Relaxed structures: InGaSe2

The amount of Pb in strained InGaSe2 was varied, by putting it in place of one In atom in cells of 32 and 16 atoms. In each cell the atoms and the lattice normal to the strained plane relaxed.

InGaSe2 (P-3m1), under -1.2% of biaxial strain in the (0001) plane, relaxed in r2SCAN+D3(BJ) (GPAW):
{"group": "P-3m1", "cell": {"a": 3.847, "c": 16.623}, "sites": [["Ga", "2d", "1/3", "2/3", 0.1657], ["In", "2d", "1/3", "2/3", 0.3222], ["Se", "2d", "1/3", "2/3", 0.5961], ["Se", "2d", "1/3", "2/3", 0.9021]]}

Pb substituting for In in InGaSe2 (P-3m1), under -1.2% of biaxial strain in the (0001) plane, 12.5% Pb, spin-polarized, relaxed in PBE+D3(BJ) (GPAW):
{"group": "P3m1", "cell": {"a": 7.693, "c": 16.633}, "sites": [["Ga", "1a", 0, 0, 0.8494], ["Ga", "1b", "1/3", "2/3", 0.1653], ["Ga", "3d", 0.3342, 0.1671, 0.1652], ["Ga", "3d", 0.5014, 0.0029, 0.8344], ["In", "1b", "1/3", "2/3", 0.3225], ["In", "3d", 0.3339, 0.167, 0.3225], ["In", "3d", 0.5022, 0.0043, 0.6763], ["Pb", "1a", 0, 0, 0.6763], ["Se", "1a", 0, 0, 0.096], ["Se", "1a", 0, 0, 0.4056], ["Se", "1b", "1/3", "2/3", 0.5956], ["Se", "1b", "1/3", "2/3", 0.9017], ["Se", "3d", 0.0002, 0.5001, 0.406], ["Se", "3d", 0.0002, 0.5001, 0.0953], ["Se", "3d", 0.3451, 0.1726, 0.5872], ["Se", "3d", 0.3464, 0.1732, 0.909]]}

Pb substituting for In in InGaSe2 (P-3m1), under -1.2% of biaxial strain in the (0001) plane, 12.5% Pb, spin-polarized, relaxed in r2SCAN+D3(BJ) (GPAW):
{"group": "P3m1", "cell": {"a": 7.693, "c": 16.767}, "sites": [["Ga", "1a", 0, 0, 0.8492], ["Ga", "1b", "1/3", "2/3", 0.1659], ["Ga", "3d", 0.3339, 0.1669, 0.1657], ["Ga", "3d", 0.5016, 0.0031, 0.834], ["In", "1b", "1/3", "2/3", 0.321], ["In", "3d", 0.3336, 0.1668, 0.321], ["In", "3d", 0.5024, 0.0049, 0.6777], ["Pb", "1a", 0, 0, 0.6776], ["Se", "1a", 0, 0, 0.0989], ["Se", "1a", 0, 0, 0.402], ["Se", "1b", "1/3", "2/3", 0.5996], ["Se", "1b", "1/3", "2/3", 0.8985], ["Se", "3d", 0.0002, 0.5001, 0.4022], ["Se", "3d", 0.0003, 0.5002, 0.0985], ["Se", "3d", 0.3452, 0.1726, 0.5907], ["Se", "3d", 0.3461, 0.1731, 0.906]]}

Pb substituting for In in InGaSe2 (P-3m1), under -1.2% of biaxial strain in the (0001) plane, 25% Pb, relaxed in PBE+D3(BJ) (GPAW):
16
Lattice="3.8467 0 0.0528 -1.9234 3.3313 0.0613 0.4549 0.8726 33.1064" pbc="T T T"
Se 1.785 0.863 1.602
Ga -0.155 1.944 2.765
In -0.185 1.876 5.379
Se 1.719 0.729 6.761
Se -0.251 1.794 9.709
Pb 1.616 0.66 11.378
Ga 2.542 2.261 13.951
Se 0.609 3.335 15.16
Se 2.448 2.166 18.226
Ga 0.509 3.246 19.39
In 0.468 3.175 22.003
Se 2.373 2.028 23.382
Se 0.414 3.029 26.433
In 2.319 1.882 27.814
Ga 2.284 1.813 30.426
Se 0.345 2.893 31.588
